Relaxed structures: CsCoCl3

The amount of Cu in CsCoCl3 was varied, by putting it in place of one Co atom in cells of 30 and 20 atoms. In each cell the atoms and the lattice relaxed.

Cu substituting for Co in CsCoCl3 (P63/mmc), 16.7% Cu, spin-polarized, relaxed in PBEsol (VASP):
{"group": "P-1", "cell": {"a": 9.185, "b": 9.185, "c": 9.186, "alpha": 84.48, "beta": 84.47, "gamma": 84.48}, "sites": [["Cl", "2i", 0.0693, 0.7632, 0.9167], ["Cl", "2i", 0.0833, 0.9307, 0.2367], ["Cl", "2i", 0.093, 0.2482, 0.405], ["Cl", "2i", 0.2368, 0.0833, 0.9307], ["Cl", "2i", 0.2483, 0.405, 0.0931], ["Cl", "2i", 0.2588, 0.5673, 0.4132], ["Cl", "2i", 0.405, 0.093, 0.2482], ["Cl", "2i", 0.413, 0.2586, 0.5673], ["Cl", "2i", 0.4327, 0.5869, 0.7411], ["Co", "1a", 0, 0, 0], ["Co", "2i", 0.1692, 0.1693, 0.1692], ["Co", "2i", 0.3297, 0.3297, 0.3298], ["Cs", "2i", 0.0859, 0.4172, 0.748], ["Cs", "2i", 0.252, 0.9141, 0.5828], ["Cs", "2i", 0.4172, 0.748, 0.086], ["Cu", "1h", 0.5, 0.5, 0.5]]}

Cu substituting for Co in CsCoCl3 (P63/mmc), 25% Cu, spin-polarized, relaxed in PBEsol (VASP):
{"group": "C2/m", "cell": {"a": 12.392, "b": 7.086, "c": 11.628, "beta": 90.78}, "sites": [["Cl", "4i", 0.1506, 0.5, 0.8748], ["Cl", "4i", 0.1649, 0.5, 0.3648], ["Cl", "8j", 0.0708, 0.2696, 0.6278], ["Cl", "8j", 0.0788, 0.2668, 0.1228], ["Co", "2b", 0, 0.5, 0], ["Co", "4i", 0.0068, 0.5, 0.2477], ["Cs", "4i", 0.1655, 0, 0.8735], ["Cs", "4i", 0.1717, 0, 0.3801], ["Cu", "2d", 0, 0.5, 0.5]]}
